Relaxed structures: Ta3Cr

The outermost plane of Cr on both faces of a (110) film of Ta3Cr was replaced by Mn, Mo or W. The film has 16 atoms in its cell. They relaxed, at the in-plane lattice that an earlier step gave it.

A (110) film of Ta3Cr, about 9 Å thick, relaxed in PBEsol:
16
Lattice="6.4758 0 0 0 4.4518 0 0 0 19.6772" pbc="T T F"
Ta 1.766 0 6.581
Ta 4.71 0 6.581
Ta 0 2.226 6.565
Cr 3.238 2.226 6.698
Ta 0 0 8.691
Cr 3.238 0 8.698
Ta 1.723 2.226 8.724
Ta 4.753 2.226 8.724
Ta 1.723 0 10.953
Ta 4.753 0 10.953
Ta 0 2.226 10.986
Cr 3.238 2.226 10.979
Cr 3.238 0 12.979
Ta 0 0 13.112
Ta 1.766 2.226 13.096
Ta 4.71 2.226 13.096

A (110) film of Ta3Cr, about 9 Å thick, relaxed in r2SCAN:
16
Lattice="6.4758 0 0 0 4.4518 0 0 0 19.6772" pbc="T T F"
Ta 1.769 0 6.549
Ta 4.707 0 6.549
Ta 0 2.226 6.527
Cr 3.238 2.226 6.648
Ta 0 0 8.679
Cr 3.238 0 8.687
Ta 1.731 2.226 8.711
Ta 4.745 2.226 8.711
Ta 1.731 0 10.966
Ta 4.745 0 10.966
Ta 0 2.226 10.998
Cr 3.238 2.226 10.99
Cr 3.238 0 13.029
Ta 1.769 2.226 13.128
Ta 4.707 2.226 13.128
Ta 0 0 13.15

A (110) film of Ta3Cr, about 9 Å thick, with Mn for the outermost Cr, relaxed in PBEsol:
16
Lattice="6.4758 0 0 0 4.4518 0 0 0 19.5476" pbc="T T F"
Ta 1.783 0 6.515
Ta 4.693 0 6.515
Ta 0 2.226 6.518
Mn 3.238 2.226 6.697
Ta 0 0 8.624
Cr 3.238 0 8.626
Ta 1.726 2.226 8.655
Ta 4.749 2.226 8.655
Ta 1.726 0 10.893
Ta 4.749 0 10.893
Ta 0 2.226 10.924
Cr 3.238 2.226 10.922
Mn 3.238 0 12.85
Ta 0 0 13.029
Ta 1.783 2.226 13.032
Ta 4.693 2.226 13.032

A (110) film of Ta3Cr, about 9 Å thick, with Mn for the outermost Cr, relaxed in r2SCAN:
16
Lattice="6.4758 0 0 0 4.4518 0 0 0 19.5476" pbc="T T F"
Ta 1.788 0 6.477
Ta 4.688 0 6.477
Ta 0 2.226 6.48
Mn 3.238 2.226 6.657
Ta 0 0 8.608
Cr 3.238 0 8.616
Ta 1.732 2.226 8.644
Ta 4.743 2.226 8.644
Ta 1.732 0 10.904
Ta 4.743 0 10.904
Ta 0 2.226 10.939
Cr 3.238 2.226 10.931
Mn 3.238 0 12.891
Ta 0 0 13.068
Ta 1.788 2.226 13.071
Ta 4.688 2.226 13.071

A (110) film of Ta3Cr, about 9 Å thick, with Mo for the outermost Cr, relaxed in PBEsol:
16
Lattice="6.4758 0 0 0 4.4518 0 0 0 19.5476" pbc="T T F"
Ta 0 2.226 6.446
Ta 1.709 0 6.484
Ta 4.767 0 6.484
Mo 3.238 2.226 6.467
Ta 0 0 8.635
Cr 3.238 0 8.629
Ta 1.715 2.226 8.664
Ta 4.761 2.226 8.664
Ta 1.715 0 10.883
Ta 4.761 0 10.883
Ta 0 2.226 10.913
Cr 3.238 2.226 10.918
Ta 0 0 13.101
Mo 3.238 0 13.08
Ta 1.709 2.226 13.063
Ta 4.767 2.226 13.063

A (110) film of Ta3Cr, about 9 Å thick, with Mo for the outermost Cr, relaxed in r2SCAN:
16
Lattice="6.4758 0 0 0 4.4518 0 0 0 19.5476" pbc="T T F"
Ta 1.706 0 6.445
Ta 4.77 0 6.445
Ta 0 2.226 6.391
Mo 3.238 2.226 6.408
Ta 0 0 8.627
Cr 3.238 0 8.621
Ta 1.723 2.226 8.656
Ta 4.753 2.226 8.656
Ta 1.723 0 10.892
Ta 4.753 0 10.892
Ta 0 2.226 10.921
Cr 3.238 2.226 10.927
Mo 3.238 0 13.14
Ta 1.706 2.226 13.103
Ta 4.77 2.226 13.103
Ta 0 0 13.157

A (110) film of Ta3Cr, about 9 Å thick, with W for the outermost Cr, relaxed in PBEsol:
16
Lattice="6.4758 0 0 0 4.4518 0 0 0 19.5476" pbc="T T F"
Ta 0 2.226 6.432
Ta 1.704 0 6.47
Ta 4.772 0 6.47
W 3.238 2.226 6.467
Ta 0 0 8.634
Cr 3.238 0 8.629
Ta 1.712 2.226 8.67
Ta 4.764 2.226 8.67
Ta 1.712 0 10.878
Ta 4.764 0 10.878
Ta 0 2.226 10.914
Cr 3.238 2.226 10.919
Ta 0 0 13.116
W 3.238 0 13.08
Ta 1.704 2.226 13.078
Ta 4.772 2.226 13.078

A (110) film of Ta3Cr, about 9 Å thick, with W for the outermost Cr, relaxed in r2SCAN:
16
Lattice="6.4758 0 0 0 4.4518 0 0 0 19.5476" pbc="T T F"
Ta 1.701 0 6.425
Ta 4.775 0 6.425
Ta 0 2.226 6.374
W 3.238 2.226 6.412
Ta 0 0 8.627
Cr 3.238 0 8.618
Ta 1.721 2.226 8.662
Ta 4.755 2.226 8.662
Ta 1.721 0 10.886
Ta 4.755 0 10.886
Ta 0 2.226 10.921
Cr 3.238 2.226 10.929
W 3.238 0 13.136
Ta 1.701 2.226 13.123
Ta 4.775 2.226 13.123
Ta 0 0 13.174
